Orthorhombic Al3InAs2Sb2 from first principles

This crystal was derived from Ga2AsSb (P-4m2; itself made from GaAs by substitution) by replacing Ga by In, then replacing 75% of the In by Al in an ordered pattern.

Quantum ESPRESSO relaxed the cell in PBEsol, with GBRV 1.5 ultrasoft PBEsol pseudopotentials, cutoffs of 50 Ry for the orbitals and 400 Ry for the density, and Gaussian smearing of 0.02 eV. That geometry also served for the hybrid HSE06 (VASP). A copy was also relaxed with the machine-learned potential PET-OMAD-S+D3(BJ).

Computing times, on virtual CPUs of a shared server
Method | k-points | One run
PBEsol (Quantum ESPRESSO) | 4×4×4 | 2.1 min on 6 CPUs
r2SCAN+D3(BJ) (VASP) | 4×4×4 | not given
HSE06 (VASP) | 3×3×3 | not given
PET-OMAD-S+D3(BJ) | n/a | under 1 s on 1 CPU
One run is the wall time to compute the 8-atom cell from scratch, at fixed geometry with those k-points, plus any analysis of its bands, orbitals and charges, which differs between methods.

data_Al3InAs2Sb2
_symmetry_space_group_name_H-M 'Fmm2'
_symmetry_Int_Tables_number 42
_cell_length_a 8.478
_cell_length_b 8.513
_cell_length_c 12.007
_cell_angle_alpha 90
_cell_angle_beta 90
_cell_angle_gamma 90
loop_
_atom_site_label
_atom_site_fract_x
_atom_site_fract_y
_atom_site_fract_z
In1 0 0 0.382
Al1 0 0 0.8862
Al2 0.25 0.25 0.116
As1 0 0.2392 0.0047
Sb1 0.2628 0 0.2452

Al has 2 As at 2.48 to 2.51 and 2 Sb at 2.63 to 2.64 Å; In has 2 As at 2.66 and 2 Sb at 2.77 Å.

Property | Method and value
Band gap (eV) | PBEsol gives 0.47, HSE06 gives 1.20
Formation energy (eV/atom) | PBEsol gives −0.213, PET-OMAD-S+D3(BJ) gives −0.136
Volume per atom (Å³) | PBEsol gives 27.08, PET-OMAD-S+D3(BJ) gives 26.26
Bulk modulus (GPa) | PET-OMAD-S+D3(BJ) gives 59
Harmonic-mean electron mass (m_e) | PBEsol gives 0.081
Harmonic-mean hole mass (m_e) | PBEsol gives 0.13

In PBEsol the gap is direct in this ordered cell; the valence edge is mainly Sb p and As p.

At 0 K, PET-OMAD-S+D3(BJ) finds no imaginary vibration in a supercell of 64 atoms.